TiGeSi2O8 (Immm)

The starting structure is that of SiO2 (P4_2/mnm), with 1/4 of the Si replaced by Ti and 1/4 of the Si replaced by Ge in one ordered arrangement.

We optimised the atoms and lattice with plane-wave r2SCAN in VASP, keeping the symmetry. We then ran the hybrid HSE06 (VASP) on the result. For comparison we relaxed it with PBEsol (Quantum ESPRESSO) and the machine-learned potential MACE-MPA-0.

Computing times, on virtual CPUs of a shared AMD EPYC server
Method | k-points | One run
r2SCAN (VASP) | 6×6×6 | not given
r2SCAN (GPAW) | 6×6×6 | 5 min on 8 CPUs
PBEsol (Quantum ESPRESSO) | 6×6×6 | not given
rSCAN (VASP) | 6×6×6 | not given
HSE06 (VASP) | 3×3×3 | not given
MACE-MPA-0 | n/a | under 1 s on 1 CPU
One run is the wall time to compute the 12-atom cell from scratch, at fixed geometry with those k-points, plus any analysis of its bands, orbitals and charges, which differs between methods.

Orthorhombic, Immm (No. 71), with a = 5.593 Å, b = 6.122 Å, c = 6.198 Å
O 8n (0.244, 0.292, 0), 4i (0, 0, 0.184), 4j (1/2, 0, 0.185)
Si 4e (0.247, 0, 0)
Ti 2c (0, 0, 1/2)
Ge 2d (0, 1/2, 0)

Ti has 6 O at 1.91 to 1.96 Å; Si has 6 O at 1.79 to 1.82 Å; Ge has 6 O at 1.87 to 1.95 Å.

At 0 K, MACE-MPA-0 finds no imaginary vibration at the zone centre.

Property | Method and value
Band gap (eV) | r2SCAN gives 2.14, HSE06 gives 3.43, PBEsol gives 1.62
Formation energy (eV/atom) | r2SCAN gives −2.695, PBEsol gives −2.565, MACE-MPA-0 gives −2.593
Volume per atom (Å³) | r2SCAN gives 8.84, PBEsol gives 8.88, MACE-MPA-0 gives 9.06
Bulk modulus (GPa) | MACE-MPA-0 gives 242
Harmonic-mean electron mass (m_e) | r2SCAN gives 1.153, PBEsol gives 0.972
Harmonic-mean hole mass (m_e) | r2SCAN gives 1.47, PBEsol gives 1.48

In r2SCAN the gap is direct; the valence edge is mainly O p; the conduction edge is mainly Ti d.